Relaxed structures: ScAlN2

Biaxial strain was applied to ScAlN2 in the (0001) plane. Positive strain is tensile. The atoms and the rest of the lattice relaxed, so that the only stress is the imposed one.

ScAlN2 (P3m1), -3% biaxial strain in the (0001) plane, relaxed in PBE (Quantum ESPRESSO):
{"group": "P3m1", "cell": {"a": 3.24, "c": 5.365}, "sites": [["Al", "1a", 0, 0, 0.0047], ["N", "1a", 0, 0, 0.3578], ["N", "1b", "1/3", "2/3", 0.8999], ["Sc", "1b", "1/3", "2/3", 0.4976]]}

ScAlN2 (P3m1), -1.5% biaxial strain in the (0001) plane, relaxed in PBE (Quantum ESPRESSO):
{"group": "P3m1", "cell": {"a": 3.291, "c": 5.287}, "sites": [["Al", "1a", 0, 0, 0.0031], ["N", "1a", 0, 0, 0.3614], ["N", "1b", "1/3", "2/3", 0.902], ["Sc", "1b", "1/3", "2/3", 0.4934]]}

ScAlN2 (P3m1), +1.5% biaxial strain in the (0001) plane, relaxed in PBE (Quantum ESPRESSO):
{"group": "P3m1", "cell": {"a": 3.391, "c": 5.09}, "sites": [["Al", "1a", 0, 0, 0.9985], ["N", "1a", 0, 0, 0.3707], ["N", "1b", "1/3", "2/3", 0.9082], ["Sc", "1b", "1/3", "2/3", 0.4826]]}

ScAlN2 (P3m1), +3% biaxial strain in the (0001) plane, relaxed in PBE (Quantum ESPRESSO):
{"group": "P3m1", "cell": {"a": 3.441, "c": 4.952}, "sites": [["Al", "1a", 0, 0, 0.9943], ["N", "1a", 0, 0, 0.3774], ["N", "1b", "1/3", "2/3", 0.9134], ["Sc", "1b", "1/3", "2/3", 0.4749]]}

ScAlN2 (P3m1), +3% biaxial strain in the (0001) plane, other dimensions held, relaxed in PBE (Quantum ESPRESSO):
{"group": "P3m1", "cell": {"a": 3.441, "c": 5.198}, "sites": [["Al", "1a", 0, 0, 0.0011], ["N", "1a", 0, 0, 0.3694], ["N", "1b", "1/3", "2/3", 0.9061], ["Sc", "1b", "1/3", "2/3", 0.4834]]}
